Relaxed structures: LaPtNiAl

One point defect at a time was put into LaPtNiAl: Ni-on-Al antisite; Ni-on-Pt antisite; Ni interstitial. The perfect cell has 32 atoms. Its lattice was held, and the atoms relaxed.

A neutral Ni-on-Al antisite in LaPtNiAl (R3m), 32-atom cell, relaxed in r2SCAN:
{"group": "R3m", "cell": {"a": 8.525, "c": 30.262}, "sites": [["Al", "3a", 0, 0, 0.7504], ["Al", "9b", 0.0006, 0.5003, 0.7506], ["Al", "9b", 0.1668, 0.3337, 0.5834], ["La", "3a", 0, 0, 0.5001], ["La", "3a", 0, 0, 0.9997], ["La", "9b", 0.0054, 0.5027, 0.999], ["La", "9b", 0.1689, 0.3379, 0.834], ["Ni", "3a", 0, 0, 0.0998], ["Ni", "3a", 0, 0, 0.2542], ["Ni", "3a", 0, 0, 0.5984], ["Ni", "9b", 0.1667, 0.3334, 0.4329], ["Ni", "9b", 0.1696, 0.3392, 0.9317], ["Pt", "3a", 0, 0, 0.3986], ["Pt", "3a", 0, 0, 0.8987], ["Pt", "9b", 0.0003, 0.5001, 0.398], ["Pt", "9b", 0.0021, 0.5011, 0.8989]]}

A neutral Ni-on-Al antisite in LaPtNiAl (R3m), 32-atom cell, relaxed in PBEsol:
{"group": "R3m", "cell": {"a": 8.5, "c": 29.556}, "sites": [["Al", "3a", 0, 0, 0.2495], ["Al", "9b", 0.0003, 0.5001, 0.75], ["Al", "9b", 0.167, 0.334, 0.5827], ["La", "3a", 0, 0, 0.0004], ["La", "3a", 0, 0, 0.4996], ["La", "9b", 0.0052, 0.5026, 0.4994], ["La", "9b", 0.1697, 0.3394, 0.3341], ["Ni", "3a", 0, 0, 0.4009], ["Ni", "3a", 0, 0, 0.7466], ["Ni", "3a", 0, 0, 0.9001], ["Ni", "9b", 0.0001, 0.5001, 0.8999], ["Ni", "9b", 0.0053, 0.5026, 0.4012], ["Pt", "3a", 0, 0, 0.1022], ["Pt", "3a", 0, 0, 0.6017], ["Pt", "9b", 0.1668, 0.3337, 0.936], ["Pt", "9b", 0.1678, 0.3356, 0.4348]]}

A neutral Ni-on-Pt antisite in LaPtNiAl (R3m), 32-atom cell, relaxed in r2SCAN:
{"group": "R3m", "cell": {"a": 8.525, "c": 30.262}, "sites": [["Al", "3a", 0, 0, 0.25], ["Al", "3a", 0, 0, 0.7512], ["Al", "9b", 0.1668, 0.3335, 0.0838], ["Al", "9b", 0.169, 0.3379, 0.5834], ["La", "3a", 0, 0, 0.5002], ["La", "3a", 0, 0, 0.9985], ["La", "9b", 0.0003, 0.5001, 0.5], ["La", "9b", 0.1673, 0.3346, 0.3332], ["Ni", "3a", 0, 0, 0.0994], ["Ni", "3a", 0, 0, 0.5995], ["Ni", "3a", 0, 0, 0.9043], ["Ni", "9b", 0.007, 0.5035, 0.5977], ["Ni", "9b", 0.1668, 0.3335, 0.4335], ["Pt", "3a", 0, 0, 0.3979], ["Pt", "9b", 0, 0.5, 0.398], ["Pt", "9b", 0.1668, 0.3337, 0.2318]]}

A neutral Ni-on-Pt antisite in LaPtNiAl (R3m), 32-atom cell, relaxed in PBEsol:
{"group": "R3m", "cell": {"a": 8.5, "c": 29.556}, "sites": [["Al", "3a", 0, 0, 0.2491], ["Al", "3a", 0, 0, 0.75], ["Al", "9b", 0.0001, 0.5, 0.2494], ["Al", "9b", 0.005, 0.5025, 0.75], ["La", "3a", 0, 0, 0.0014], ["La", "3a", 0, 0, 0.4998], ["La", "9b", 0.0009, 0.5004, 0.0001], ["La", "9b", 0.1673, 0.3346, 0.8332], ["Ni", "3a", 0, 0, 0.0968], ["Ni", "3a", 0, 0, 0.4001], ["Ni", "3a", 0, 0, 0.8999], ["Ni", "9b", 0.0002, 0.5001, 0.8993], ["Ni", "9b", 0.1697, 0.3395, 0.7349], ["Pt", "3a", 0, 0, 0.6027], ["Pt", "9b", 0.0001, 0.5, 0.6026], ["Pt", "9b", 0.0006, 0.5003, 0.1022]]}

A neutral Ni interstitial in LaPtNiAl (R3m), 32-atom cell, relaxed in r2SCAN:
33
Lattice="4.2627 -7.3833 0 -8.5255 0 0 0 4.9222 -10.0874" pbc="T T T"
La -4.273 -2.301 -10.023
La -6.277 1.163 -10.024
La -2.275 1.16 -10.023
Ni -0.012 2.468 -8.178
Ni -2.151 -1.219 -8.007
Ni 2.127 -1.219 -8.008
Ni -4.275 2.459 -8.008
Al -0.012 0.024 -7.57
Al -6.421 3.69 -7.57
Al -2.128 3.69 -7.573
Al -4.275 0.007 -7.493
Pt -4.275 -2.467 -6.956
Pt -0.012 -2.454 -7.047
Pt -6.417 1.244 -6.957
Pt -2.132 1.244 -6.956
La 4.251 -4.915 -5.051
La -0.011 -4.923 -5.018
La -6.399 -1.22 -5.018
La -2.151 -1.219 -5.017
Ni -2.145 -3.685 -3.024
Ni 2.121 -3.686 -3.024
Ni -4.275 0.007 -2.981
Ni -0.012 0.008 -3.024
Al -0.011 -2.454 -2.86
Al -4.275 -2.411 -2.529
Al -6.369 1.216 -2.53
Al -2.181 1.216 -2.529
Pt -4.275 -4.915 -2.069
Pt -0.012 -4.882 -1.904
Pt -6.435 -1.24 -1.904
Pt -2.115 -1.24 -1.904
Ni -0.018 -2.451 -0.524
La -0.012 -7.377 0

A neutral Ni interstitial in LaPtNiAl (R3m), 32-atom cell, relaxed in PBEsol:
33
Lattice="4.2498 -7.3609 0 -8.4996 0 0 0 4.9072 -9.8518" pbc="T T T"
La -0.012 -2.447 -9.846
La -4.262 -2.29 -9.792
La -6.251 1.156 -9.792
La -2.273 1.155 -9.792
Ni -0.012 2.461 -7.958
Ni -2.144 -1.216 -7.841
Ni 2.12 -1.216 -7.841
Ni -4.262 2.453 -7.841
Al -0.012 0.02 -7.404
Al -6.398 3.681 -7.404
Al -2.126 3.681 -7.403
Al -4.262 0.007 -7.31
Pt -4.262 -2.459 -6.774
Pt -0.012 -2.447 -6.84
Pt -6.397 1.24 -6.774
Pt -2.127 1.24 -6.774
La 4.238 -4.9 -4.927
La -6.37 -1.21 -4.905
La -2.154 -1.21 -4.905
La -4.262 2.441 -4.905
Ni -2.139 -3.675 -2.969
Ni 2.115 -3.675 -2.969
Ni -0.012 0.01 -2.969
Al -0.012 -2.447 -2.854
Ni -4.262 0.007 -2.918
Al -4.262 -2.404 -2.468
Al -6.35 1.212 -2.468
Al -2.174 1.212 -2.468
Pt -4.262 -4.9 -1.999
Pt -0.012 -4.858 -1.838
Pt -6.423 -1.241 -1.838
Pt -2.101 -1.241 -1.838
Ni -0.013 -2.446 -0.53
